Relaxed structures from a DFT study of interstitial Zn in GeSi (F-43m); ordered model, neutral

They can include metastable forms, forms that only their symmetry keeps from distorting, and reference structures, such as a clean host or a free molecule. Many lattices were held, and may come from another functional.

A supercell with the defect (32 Ge, 32 Si and 1 Zn atoms), relaxed in r2SCAN:
65
Lattice="0 11.1066 0 -11.1066 0 0 0 0 11.1066" pbc="T T T"
Ge -5.554 0.002 0.01
Ge -8.331 2.778 0
Ge -2.813 2.814 0.036
Ge -5.554 5.555 0.002
Ge 0 5.555 0.01
Ge -8.294 8.296 0.037
Ge -2.777 8.332 0
Ge -0.001 0.002 0.055
Si -9.71 1.399 1.41
Si -4.177 1.39 1.4
Si -6.942 4.166 1.389
Si -1.389 4.178 1.4
Si -9.719 6.932 1.4
Si -4.166 6.943 1.389
Si -6.931 9.72 1.4
Si -1.398 9.711 1.409
Ge -8.321 0.002 2.777
Ge -2.787 0.002 2.777
Ge -5.554 2.78 2.777
Ge -0.001 2.788 2.777
Ge -8.329 5.555 2.777
Ge -2.779 5.555 2.777
Ge -5.554 8.329 2.777
Ge -0.001 8.322 2.777
Si -1.398 1.399 4.144
Si -9.71 9.711 4.144
Si -6.931 1.39 4.154
Si -9.719 4.178 4.154
Si -4.166 4.166 4.165
Si -6.942 6.943 4.165
Si -1.389 6.932 4.154
Si -4.177 9.72 4.154
Ge -5.554 0.002 5.544
Ge -0.001 0.002 5.499
Ge -8.295 2.815 5.518
Ge -0.001 5.555 5.544
Ge -2.814 8.296 5.517
Ge -2.777 2.778 5.554
Ge -5.554 5.555 5.552
Ge -8.331 8.332 5.554
Si -9.684 1.425 6.907
Si -4.187 1.399 6.933
Si -6.931 4.178 6.942
Si -1.398 4.187 6.933
Si -9.71 6.922 6.933
Si -4.177 6.932 6.942
Si -6.922 9.711 6.933
Si -1.424 9.684 6.906
Ge -8.276 0.002 8.33
Ge -2.832 0.002 8.33
Zn -0.001 0.001 8.33
Ge -5.554 2.788 8.33
Ge -0.001 2.833 8.33
Ge -8.321 5.555 8.331
Ge -2.787 5.555 8.33
Ge -5.554 8.322 8.33
Ge -0.001 8.277 8.33
Si -6.921 1.399 9.727
Si -9.71 4.187 9.728
Si -4.177 4.178 9.718
Si -6.931 6.932 9.719
Si -1.398 6.922 9.727
Si -4.186 9.711 9.727
Si -1.424 1.425 9.754
Si -9.684 9.684 9.754

A supercell with the defect (108 Ge, 108 Si and 1 Zn atoms), relaxed in r2SCAN:
217
Lattice="0 16.6599 0 -16.6599 0 0 0 0 16.6599" pbc="T T T"
Ge -5.559 0.004 0.007
Ge -13.883 2.777 0.001
Ge -8.33 2.778 0.001
Ge -2.817 2.827 0.04
Ge -11.106 5.554 0
Ge -5.563 5.563 0.003
Ge -0.002 5.563 0.009
Ge -13.882 8.33 0.001
Ge -8.329 8.331 0
Ge -2.777 8.332 0
Ge -16.656 11.101 0.007
Ge -11.097 11.097 0.003
Ge -5.553 11.107 0
Ge -13.833 13.843 0.041
Ge -8.328 13.883 0
Ge -2.776 13.884 0
Ge -11.097 16.658 0.009
Ge -16.657 0.003 0.055
Si -15.261 1.399 1.415
Si -9.715 1.388 1.395
Si -4.179 1.391 1.403
Si -12.495 4.165 1.389
Si -6.944 4.166 1.39
Si -1.391 4.184 1.407
Si -15.272 6.945 1.395
Si -9.718 6.942 1.389
Si -4.167 6.944 1.39
Si -12.494 9.716 1.39
Si -6.942 9.718 1.389
Si -1.389 9.716 1.393
Si -15.269 12.481 1.403
Si -9.717 12.494 1.39
Si -4.166 12.494 1.389
Si -12.477 15.269 1.407
Si -6.944 15.271 1.393
Si -1.398 15.262 1.41
Ge -8.329 0.001 2.78
Ge -2.784 0.004 2.782
Ge -11.106 2.778 2.777
Ge -5.562 2.779 2.785
Ge -0.003 2.786 2.785
Ge -13.882 5.554 2.777
Ge -8.331 5.554 2.777
Ge -2.78 5.563 2.786
Ge -11.106 8.33 2.777
Ge -5.554 8.332 2.777
Ge 0.001 8.331 2.78
Ge -13.881 11.098 2.785
Ge -8.329 11.106 2.777
Ge -2.776 11.107 2.777
Ge -16.656 13.876 2.782
Ge -11.097 13.88 2.786
Ge -5.553 13.884 2.777
Ge -13.874 16.657 2.785
Si -12.49 1.388 4.168
Si -6.946 1.387 4.169
Si -1.39 1.389 4.166
Si -15.272 4.17 4.168
Si -9.719 4.166 4.166
Si -4.167 4.166 4.167
Si -12.494 6.941 4.166
Si -6.942 6.942 4.165
Si -1.39 6.946 4.17
Si -15.273 9.714 4.169
Si -9.718 9.718 4.165
Si -4.166 9.718 4.165
Si -12.494 12.493 4.167
Si -6.942 12.494 4.165
Si -1.389 12.491 4.168
Si -15.271 15.27 4.166
Si -9.714 15.27 4.17
Si -4.169 15.271 4.168
Ge -11.102 0.001 5.553
Ge -5.557 0.001 5.553
Ge 0 0 5.552
Ge -13.882 2.778 5.552
Ge -8.33 2.779 5.553
Ge -2.778 2.778 5.554
Ge -11.106 5.554 5.553
Ge -5.554 5.554 5.554
Ge 0.001 5.558 5.553
Ge -13.881 8.33 5.553
Ge -8.33 8.33 5.553
Ge -2.777 8.331 5.553
Ge -11.106 11.106 5.554
Ge -5.554 11.106 5.552
Ge 0.001 11.103 5.553
Ge -13.882 13.882 5.554
Ge -8.329 13.883 5.553
Ge -2.777 13.883 5.552
Si -15.271 1.389 6.94
Si -9.715 1.387 6.938
Si -4.171 1.388 6.938
Si -12.495 4.165 6.94
Si -6.942 4.166 6.942
Si -1.39 4.169 6.938
Si -15.273 6.945 6.938
Si -9.719 6.941 6.942
Si -4.166 6.942 6.941
Si -12.494 9.718 6.942
Si -6.942 9.718 6.942
Si -1.39 9.714 6.937
Si -15.272 12.489 6.938
Si -9.718 12.494 6.941
Si -4.167 12.494 6.94
Si -12.491 15.27 6.938
Si -6.947 15.27 6.938
Si -1.389 15.271 6.941
Ge -13.876 0.002 8.322
Ge -8.33 0.001 8.326
Ge -16.658 2.784 8.321
Ge -11.098 2.779 8.321
Ge -5.553 2.778 8.329
Ge -13.881 5.562 8.321
Ge -8.329 5.554 8.329
Ge -2.777 5.554 8.329
Ge -11.106 8.331 8.329
Ge -5.554 8.33 8.329
Ge 0.001 8.33 8.326
Ge -13.882 11.107 8.329
Ge -8.331 11.106 8.329
Ge -2.78 11.097 8.32
Ge -11.106 13.883 8.329
Ge -5.563 13.88 8.32
Ge -0.002 13.874 8.321
Ge -2.786 16.658 8.321
Si -12.481 1.387 9.704
Si -6.945 1.388 9.713
Si -1.402 1.397 9.693
Si -15.273 4.179 9.704
Si -9.717 4.165 9.718
Si -4.166 4.165 9.718
Si -12.495 6.943 9.718
Si -6.942 6.941 9.718
Si -1.39 6.945 9.714
Si -15.272 9.715 9.713
Si -9.719 9.718 9.718
Si -4.167 9.716 9.718
Si -12.495 12.494 9.718
Si -6.944 12.493 9.718
Si -1.391 12.476 9.7
Si -15.263 15.258 9.693
Si -9.715 15.27 9.714
Si -4.184 15.269 9.7
Ge -0.001 -0.001 11.046
Ge -11.098 0.002 11.099
Ge -13.846 2.814 11.069
Ge -8.328 2.778 11.105
Ge -2.778 2.777 11.106
Ge -16.658 5.562 11.099
Ge -11.098 5.562 11.104
Ge -5.553 5.554 11.105
Ge -13.882 8.332 11.105
Ge -8.33 8.33 11.105
Ge -2.778 8.33 11.106
Ge -11.106 11.107 11.106
Ge -5.562 11.098 11.105
Ge -0.003 11.098 11.097
Ge -2.817 13.843 11.057
Ge -13.883 13.883 11.106
Ge -8.331 13.882 11.106
Ge -5.562 16.657 11.097
Si -15.237 1.423 12.461
Si -9.717 1.389 12.495
Si -4.192 1.399 12.484
Si -12.481 4.179 12.497
Si -6.945 4.17 12.495
Si -1.402 4.19 12.486
Si -15.271 6.943 12.495
Si -9.715 6.945 12.496
Si -4.171 6.945 12.495
Si -12.49 9.715 12.495
Si -6.946 9.714 12.496
Si -1.39 9.717 12.494
Si -15.261 12.468 12.484
Si -9.715 12.489 12.495
Si -4.18 12.48 12.493
Si -1.427 15.233 12.456
Si -12.47 15.258 12.486
Si -6.943 15.27 12.494
Ge -13.823 -0.001 13.884
Ge -8.329 0 13.883
Ge -2.832 0.003 13.88
Ge -11.098 2.784 13.881
Ge -5.562 2.786 13.886
Ge -0.001 2.837 13.884
Ge -13.876 5.562 13.881
Ge -8.33 5.558 13.882
Ge -2.786 5.563 13.885
Ge -11.102 8.33 13.882
Ge -5.557 8.331 13.883
Ge 0 8.331 13.883
Ge -13.874 11.098 13.886
Ge -8.329 11.103 13.883
Ge -2.784 11.101 13.879
Ge -16.657 13.828 13.881
Ge -11.097 13.874 13.885
Ge -5.559 13.876 13.88
Zn -0.005 16.655 13.887
Si -12.47 1.397 15.285
Si -6.943 1.389 15.273
Si -1.427 1.427 15.31
Si -15.263 4.19 15.285
Si -9.715 4.169 15.273
Si -4.184 4.184 15.274
Si -12.491 6.945 15.273
Si -6.947 6.946 15.273
Si -1.389 6.943 15.273
Si -15.271 9.717 15.273
Si -9.714 9.713 15.273
Si -4.17 9.715 15.272
Si -12.476 12.476 15.274
Si -6.945 12.491 15.272
Si -1.399 12.473 15.282
Si -15.232 15.233 15.31
Si -9.717 15.271 15.273
Si -4.187 15.262 15.282

A supercell with the defect (32 Ge, 32 Si and 1 Zn atoms), relaxed in HSE06 with r2SCAN's correction to the forces for the k-mesh:
65
Lattice="0 11.0927 0 -11.0927 0 0 0 0 11.0927" pbc="T T T"
Ge -5.545 0.001 0.009
Ge 0 0 0.05
Ge -8.32 2.773 -0.001
Ge -2.814 2.819 0.04
Ge -5.546 5.547 0.002
Ge 0.001 5.548 0.009
Ge -8.275 8.28 0.041
Ge -2.772 8.321 -0.001
Si -9.7 1.394 1.408
Si -4.172 1.386 1.399
Si -6.935 4.159 1.387
Si -1.386 4.173 1.4
Si -9.707 6.921 1.399
Si -4.161 6.932 1.387
Si -6.92 9.707 1.401
Si -1.396 9.697 1.407
Ge -8.31 0.001 2.773
Ge -2.782 0.001 2.772
Ge -5.546 2.776 2.772
Ge 0 2.783 2.773
Ge -8.317 5.547 2.772
Ge -2.776 5.547 2.773
Ge -5.546 8.318 2.773
Ge 0.001 8.311 2.772
Si -6.922 1.385 4.148
Si -1.397 1.394 4.14
Si -9.709 4.172 4.148
Si -1.386 6.919 4.147
Si -9.699 9.696 4.14
Si -4.174 9.707 4.147
Si -4.161 4.159 4.161
Si -6.935 6.932 4.161
Ge -5.546 0.001 5.536
Ge 0 0.001 5.493
Ge -8.277 2.817 5.504
Ge -2.773 2.773 5.547
Ge -5.546 5.547 5.544
Ge 0 5.547 5.536
Ge -8.32 8.32 5.547
Ge -2.815 8.279 5.5
Si -9.663 1.43 6.89
Si -4.181 1.394 6.926
Si -6.922 4.172 6.935
Si -1.397 4.18 6.926
Si -9.699 6.912 6.926
Si -4.173 6.921 6.933
Si -6.914 9.697 6.926
Si -1.432 9.661 6.89
Ge -8.267 0.001 8.319
Ge -2.824 0 8.32
Zn 0 0.001 8.317
Ge -5.546 2.783 8.32
Ge 0 2.827 8.319
Ge -8.31 5.547 8.32
Ge -2.782 5.549 8.318
Ge -5.545 8.311 8.319
Ge 0 8.27 8.319
Si -6.914 1.394 9.716
Si -9.699 4.179 9.716
Si -4.174 4.173 9.705
Si -6.921 6.92 9.706
Si -1.396 6.913 9.715
Si -4.181 9.697 9.716
Si -1.431 1.429 9.75
Si -9.664 9.662 9.75

A supercell with the defect (32 Ge, 32 Si and 1 Zn atoms), relaxed in PBEsol with r2SCAN's correction to the forces for the k-mesh:
65
Lattice="0 11.1205 0 -11.1205 0 0 0 0 11.1205" pbc="T T T"
Ge -5.56 0.001 0.008
Ge 0 0 0.048
Ge -2.82 2.82 0.039
Ge -5.56 5.561 0.002
Ge 0 5.561 0.008
Ge -8.301 8.302 0.04
Ge -2.78 8.341 -0.001
Si -9.723 1.398 1.41
Si -4.184 1.387 1.404
Si -6.952 4.169 1.391
Si -1.39 4.183 1.403
Si -9.734 6.937 1.404
Si -4.171 6.95 1.391
Si -6.939 9.732 1.404
Si -1.399 9.722 1.411
Ge -8.331 0.001 2.78
Ge -2.788 0.001 2.78
Ge -5.56 2.784 2.779
Ge 0 2.791 2.78
Ge -8.337 5.561 2.779
Ge -2.783 5.561 2.78
Ge -5.56 8.338 2.78
Ge 0 8.333 2.78
Si -6.939 1.389 4.159
Si -1.399 1.398 4.15
Si -9.733 4.182 4.158
Si -4.171 4.169 4.171
Si -6.952 6.95 4.171
Si -1.39 6.937 4.158
Si -9.723 9.722 4.15
Si -4.184 9.732 4.158
Ge 0 0.001 5.509
Ge -8.3 2.821 5.52
Ge -2.82 8.301 5.52
Ge -5.56 0.001 5.55
Ge -2.779 2.781 5.56
Ge -5.56 5.561 5.556
Ge 0 5.561 5.55
Ge -8.34 8.342 5.56
Si -9.693 1.428 6.912
Si -4.19 1.398 6.943
Si -1.399 4.19 6.942
Si -9.723 6.931 6.943
Si -6.931 9.722 6.942
Si -1.431 9.69 6.91
Si -6.939 4.182 6.952
Si -4.184 6.937 6.953
Ge -8.289 0.001 8.34
Ge -2.829 0 8.341
Zn -0.001 -0.001 8.34
Ge -5.56 2.791 8.34
Ge 0 2.832 8.339
Ge -8.33 5.561 8.34
Ge -2.788 5.561 8.34
Ge -5.56 8.333 8.34
Ge 0 8.292 8.34
Si -6.931 1.398 9.739
Si -9.723 4.19 9.739
Si -4.184 4.183 9.73
Si -6.939 6.938 9.73
Si -1.399 6.93 9.739
Si -4.191 9.722 9.74
Si -1.43 1.43 9.77
Si -9.691 9.691 9.77
Ge -8.34 2.78 11.119
